Relaxed structures: AuIn2Ga

In AuIn2Ga, every In atom was replaced by Zn or Cd. Each began in the structure of AuIn2Ga, and the atoms and the lattice relaxed within its symmetry.

AuIn2Ga (R3m), relaxed in PBEsol (our DFT code):
{"group": "R3m", "cell": {"a": 4.509, "c": 15.625}, "sites": [["Au", "3a", 0, 0, 0.001], ["Ga", "3a", 0, 0, 0.8282], ["In", "3a", 0, 0, 0.4071], ["In", "3a", 0, 0, 0.6035]]}

AuIn2Ga (R3m), relaxed in AM05 (VASP):
{"group": "R3m", "cell": {"a": 4.527, "c": 15.51}, "sites": [["Au", "3a", 0, 0, 0.9987], ["Ga", "3a", 0, 0, 0.1725], ["In", "3a", 0, 0, 0.3956], ["In", "3a", 0, 0, 0.5934]]}

AuIn2Ga (R3m), relaxed in MS-PBEl (VASP):
{"group": "R3m", "cell": {"a": 4.541, "c": 15.64}, "sites": [["Au", "3a", 0, 0, 0.9996], ["Ga", "3a", 0, 0, 0.1713], ["In", "3a", 0, 0, 0.3956], ["In", "3a", 0, 0, 0.5938]]}

AuIn2Ga (R3m), relaxed in r2SCAN+SOC (our DFT code):
{"group": "R3m", "cell": {"a": 4.484, "c": 16.032}, "sites": [["Au", "3a", 0, 0, 0.9985], ["Ga", "3a", 0, 0, 0.8307], ["In", "3a", 0, 0, 0.4087], ["In", "3a", 0, 0, 0.6019]]}

AuIn2Ga (R3m), relaxed in HSE06 (our DFT code):
{"group": "R3m", "cell": {"a": 4.582, "c": 15.593}, "sites": [["Au", "3a", 0, 0, 0.0011], ["Ga", "3a", 0, 0, 0.8276], ["In", "3a", 0, 0, 0.4059], ["In", "3a", 0, 0, 0.6052]]}

AuZn2Ga (R3m), unstable to distortion according to a learned potential, relaxed in PBEsol (our DFT code):
{"group": "R3m", "cell": {"a": 4.267, "c": 13.024}, "sites": [["Au", "3a", 0, 0, 0.0134], ["Ga", "3a", 0, 0, 0.816], ["Zn", "3a", 0, 0, 0.4077], ["Zn", "3a", 0, 0, 0.6026]]}

AuZn2Ga (R3m), unstable to distortion according to a learned potential, relaxed in MS-PBEl (VASP):
{"group": "R3m", "cell": {"a": 4.287, "c": 13.032}, "sites": [["Au", "3a", 0, 0, 0.9867], ["Ga", "3a", 0, 0, 0.1839], ["Zn", "3a", 0, 0, 0.3963], ["Zn", "3a", 0, 0, 0.5933]]}

AuZn2Ga (R3m), unstable to distortion according to a learned potential, relaxed in r2SCAN+SOC (our DFT code):
{"group": "R3m", "cell": {"a": 4.275, "c": 13.08}, "sites": [["Au", "3a", 0, 0, 0.0119], ["Ga", "3a", 0, 0, 0.8156], ["Zn", "3a", 0, 0, 0.409], ["Zn", "3a", 0, 0, 0.6033]]}

AuZn2Ga (R3m), unstable to distortion according to a learned potential, relaxed in HSE06 (our DFT code):
{"group": "R3m", "cell": {"a": 4.34, "c": 13.089}, "sites": [["Au", "3a", 0, 0, 0.9859], ["Ga", "3a", 0, 0, 0.1832], ["Zn", "3a", 0, 0, 0.3962], ["Zn", "3a", 0, 0, 0.5949]]}

AuCd2Ga (R3m), unstable to distortion according to a learned potential, relaxed in PBEsol (our DFT code):
{"group": "R3m", "cell": {"a": 4.582, "c": 13.932}, "sites": [["Au", "3a", 0, 0, 0.9914], ["Cd", "3a", 0, 0, 0.3937], ["Cd", "3a", 0, 0, 0.597], ["Ga", "3a", 0, 0, 0.1781]]}

AuCd2Ga (R3m), unstable to distortion according to a learned potential, relaxed in AM05 (VASP):
{"group": "R3m", "cell": {"a": 4.601, "c": 13.919}, "sites": [["Au", "3a", 0, 0, 0.0087], ["Cd", "3a", 0, 0, 0.4024], ["Cd", "3a", 0, 0, 0.6067], ["Ga", "3a", 0, 0, 0.8219]]}

AuCd2Ga (R3m), unstable to distortion according to a learned potential, relaxed in MS-PBEl (VASP):
{"group": "R3m", "cell": {"a": 4.615, "c": 14.057}, "sites": [["Au", "3a", 0, 0, 0.9926], ["Cd", "3a", 0, 0, 0.3934], ["Cd", "3a", 0, 0, 0.5973], ["Ga", "3a", 0, 0, 0.1769]]}

AuCd2Ga (R3m), unstable to distortion according to a learned potential, relaxed in r2SCAN+SOC (our DFT code):
{"group": "R3m", "cell": {"a": 4.601, "c": 14.145}, "sites": [["Au", "3a", 0, 0, 0.9941], ["Cd", "3a", 0, 0, 0.3934], ["Cd", "3a", 0, 0, 0.5954], ["Ga", "3a", 0, 0, 0.1773]]}

AuCd2Ga (R3m), unstable to distortion according to a learned potential, relaxed in HSE06 (our DFT code):
{"group": "R3m", "cell": {"a": 4.645, "c": 14.187}, "sites": [["Au", "3a", 0, 0, 0.992], ["Cd", "3a", 0, 0, 0.3935], ["Cd", "3a", 0, 0, 0.5974], ["Ga", "3a", 0, 0, 0.1773]]}

AuCd2Ga (R3m), held on the lattice of AuIn2Ga, relaxed in r2SCAN (our DFT code):
{"group": "R3m", "cell": {"a": 4.492, "c": 16.079}, "sites": [["Au", "3a", 0, 0, 0.9999], ["Cd", "3a", 0, 0, 0.4095], ["Cd", "3a", 0, 0, 0.5985], ["Ga", "3a", 0, 0, 0.8318]]}

AuCd2Ga (R3m), held on the lattice of AuIn2Ga, relaxed in PBEsol (our DFT code):
{"group": "R3m", "cell": {"a": 4.51, "c": 15.624}, "sites": [["Au", "3a", 0, 0, 0.9982], ["Cd", "3a", 0, 0, 0.3988], ["Cd", "3a", 0, 0, 0.5922], ["Ga", "3a", 0, 0, 0.171]]}

AuCd2Ga (R3m), held on the lattice of AuIn2Ga, relaxed in MS-PBEl (VASP):
{"group": "R3m", "cell": {"a": 4.548, "c": 15.574}, "sites": [["Au", "3a", 0, 0, 0.9986], ["Cd", "3a", 0, 0, 0.3972], ["Cd", "3a", 0, 0, 0.5918], ["Ga", "3a", 0, 0, 0.1727]]}

AuCd2Ga (R3m), held on the lattice of AuIn2Ga, relaxed in r2SCAN+SOC (our DFT code):
{"group": "R3m", "cell": {"a": 4.485, "c": 16.028}, "sites": [["Au", "3a", 0, 0, 0.9997], ["Cd", "3a", 0, 0, 0.4093], ["Cd", "3a", 0, 0, 0.5988], ["Ga", "3a", 0, 0, 0.832]]}

AuCd2Ga (R3m), held on the lattice of AuIn2Ga, relaxed in HSE06 (our DFT code):
{"group": "R3m", "cell": {"a": 4.582, "c": 15.589}, "sites": [["Au", "3a", 0, 0, 0.9977], ["Cd", "3a", 0, 0, 0.3973], ["Cd", "3a", 0, 0, 0.5932], ["Ga", "3a", 0, 0, 0.1719]]}
